Relaxed structures: Mn2Au

In Mn2Au, every Mn atom was replaced by Co or Zr. Each began in the structure of Mn2Au, and the atoms and the lattice relaxed within its symmetry.

Mn2Au (I4/mmm), spin-polarized, not the ground state, relaxed in PBE:
{"group": "I4/mmm", "cell": {"a": 2.867, "c": 11.197}, "sites": [["Au", "2a", 0, 0, 0], ["Mn", "4e", 0, 0, 0.3275]]}
